Relaxed structures: CuInO2

Films of CuInO2 with (11-20) faces were cut to different thicknesses. Each has the bulk's composition, and bare surfaces. Indices refer to the conventional cell of the ordered crystal (R3m). The in-plane lattice was held at the bulk's, and all atoms relaxed.

The (11-20) surface of CuInO2 (R3m), 3.5 Å film, relaxed in PBE:
8
Lattice="5.8128 0.0026 0 -2.0813 5.6497 0 0 0 14.7404" pbc="T T F"
O -1.143 4.641 6.298
O 3.09 2.099 6.758
In 2.604 0.122 6.902
Cu -0.928 3.028 7.217
Cu 0.113 0.203 7.523
In 1.563 2.947 7.838
O 2.049 4.924 7.983
O -0.102 1.816 8.442

The (11-20) surface of CuInO2 (R3m), 5.2 Å film, relaxed in PBE:
12
Lattice="5.8128 0.0026 0 -2.0813 5.6497 0 0 0 16.4807" pbc="T T F"
In 0.979 5.585 6.435
O 2.926 2.003 6.586
O -0.964 4.937 6.677
Cu 4.386 3.17 6.858
Cu 0.208 0.098 8.24
O -0.21 2.022 8.24
In 1.761 2.663 8.24
O 1.92 4.802 8.24
Cu 4.386 3.17 9.623
O -0.964 4.937 9.803
O 2.926 2.003 9.895
In 0.979 5.585 10.046

The (11-20) surface of CuInO2 (R3m), 7.0 Å film, relaxed in PBE:
16
Lattice="5.8128 0.0026 0 -2.0813 5.6497 0 0 0 18.2211" pbc="T T F"
In 1.016 5.561 6.399
O 2.962 1.999 6.562
Cu 4.336 3.243 6.833
O -0.928 4.983 6.873
O -0.204 2.04 8.188
In 1.797 2.685 8.176
O 1.825 4.814 8.31
Cu 0.174 0.109 8.363
O 2.866 1.989 9.911
Cu -0.867 2.934 9.858
O -1.244 4.865 10.033
In 0.757 5.509 10.045
O 0.113 2.158 11.348
Cu 5.377 0.418 11.388
O 1.921 4.824 11.659
In 2.057 2.736 11.823
